La2PAs (P4/mmm)

The starting structure is a calculated one from the Alexandria database (agm003191252).

r2SCAN: meta-GGA DFT (VASP), gave the structure
PBEsol: plane-wave DFT (VASP), relaxed for itself
LDA+SOC: all-electron DFT (Elk), at the r2SCAN geometry
RPA@r2SCAN: random-phase approximation (VASP), at the r2SCAN geometry

Computing times, on virtual CPUs of a shared Intel Xeon server
Method | k-points | One run
r2SCAN (VASP) | 9×9×6 | not given
r2SCAN (GPAW) | 9×9×6 | 14 min on 4 CPUs
PBEsol (VASP) | 9×9×6 | not given
LDA+SOC (Elk) | 9×9×6 | not given
r2SCAN-L (VASP) | 9×9×6 | not given
r2SCAN+D4 (VASP) | 9×9×6 | not given
HSE06 (VASP) | 8×8×6 | not given
RPA@r2SCAN (VASP) | n/a | not given
One run is the wall time to compute the 4-atom cell from scratch, at fixed geometry with those k-points, plus any analysis of its bands, orbitals and charges, which differs between methods. HSE06 (VASP) takes its exact exchange from every second k-point along each axis. The RPA's time for a cell covers about twenty starts of its program, on the primitive cell and several k-meshes, which count as one run.

The formation energy's elemental references include orthorhombic P. The RPA's numerical error is about 5 meV per atom in a crystal with a clear gap and 15 in one without, or at times three times that, so it doesn't resolve smaller differences. The density of states is a broadened average over interpolated bands, and can be 20% or more from the value at the Fermi level itself.

{"space_group": "P4/mmm (No. 123)", "abc_angstrom": [4.337, 4.337, 6.133], "angles": [90, 90, 90], "sites": [["P", "1c", 0.5, 0.5, 0], ["As", "1b", 0, 0, 0.5], ["La", "1a", 0, 0, 0], ["La", "1d", 0.5, 0.5, 0.5]]}

At 0 K, local-orbital PBEsol in the program SIESTA finds no imaginary vibration at the zone centre.

Property | r2SCAN | PBEsol | LDA+SOC | RPA@r2SCAN
Band gap (eV) | 0.08 | 0.00 | 0.00 | n/a
Formation energy (eV/atom) | −1.839 | −1.543 | n/a | −1.674
Volume per atom (Å³) | 28.84 | 27.61 | n/a | n/a
Bulk modulus (GPa) | 73 | 75 | n/a | n/a
Density of states at E_F (states/eV per atom) | n/a | 0.11 | 0.10 | n/a
Shear modulus (GPa) | 46 | 44 | n/a | n/a

The r2SCAN gap is so narrow that the bands may be crossed or inverted.